Computed properties of Sr2Li2BiSbTe6 (P-1)

This crystal was derived from BaAgBiTe3 (P21/m) by replacing Ag by Li, then replacing Ba by Sr, then making a 2 + 2 superlattice of Bi and Sb (010) planes (on the ordered crystal's own axes).

Method
VASP relaxed the cell in HSE06, with PBE PAW potentials (Li_sv, Sr_sv, Sb_GW, Te_GW, Bi_d), a 520 eV cutoff, Gaussian smearing of 0.02 eV, 25% exact exchange screened at 0.2 1/Å, and energies, forces and stresses corrected to twice the k-points along each axis by r2SCAN's change. A copy was also relaxed with r2SCAN (VASP).

Computing times, on virtual CPUs of a shared AMD EPYC server
Method | k-points | One run
HSE06 (VASP) | 2×2×2 | 30 min on 16 CPUs
r2SCAN (VASP) | 3×3×2 | 5.1 min on 16 CPUs
Hartree-Fock (VASP) | 2×2×1 | 8.2 min on 16 CPUs
One run is the wall time to compute the 24-atom cell from scratch, at fixed geometry with those k-points, plus any analysis of its bands, orbitals and charges, which differs between methods. Semilocal runs correct the energies, forces and stresses of HSE06 (VASP) for a coarse k-mesh, and a single run's time leaves them out.

Spin-orbit coupling is left out of the properties listed below, though the crystal holds Bi, Sb and Te. The HSE06 k-mesh is coarse, which can put its gap about 0.1 eV off.

Structure
The crystal is triclinic, P-1 (No. 2), with a = 8.907 Å, b = 9.255 Å, c = 9.716 Å, α = 103.7°, β = 90.0°, γ = 90.0°. Its sites are Li 2i (0.624, 0.083, 0.089), 2i (0.126, 0.087, 0.091); Te 2i (0.620, 0.107, 0.383), 2i (0.130, 0.107, 0.385), 2i (0.379, 0.438, 0.663), 2i (0.129, 0.559, 0.330), 2i (0.375, 0.222, 0.013), 2i (0.875, 0.218, 0.010); Sr 2i (0.376, 0.809, 0.251), 2i (0.126, 0.194, 0.749); Sb 2i (0.375, 0.326, 0.348); Bi 2i (0.125, 0.672, 0.654).

Properties
Property | Method and value
Band gap (eV) | HSE06 gives 1.53, r2SCAN gives 1.27
Formation energy (eV/atom) | HSE06 gives −0.960, r2SCAN gives −1.001
Volume per atom (Å³) | HSE06 gives 32.42, r2SCAN gives 32.82

In HSE06 the gap is indirect; the conduction edge is mainly Sb p, Bi p and Te s. Hartree-Fock typically makes a semiconductor's gap 5.9 eV too wide. Hartree-Fock in the program VASP disagrees on the band gap, giving 5.86 eV.

Stability
At 0 K, the machine-learned potential PET-OMAD-S finds no imaginary vibration in a supercell of 48 atoms.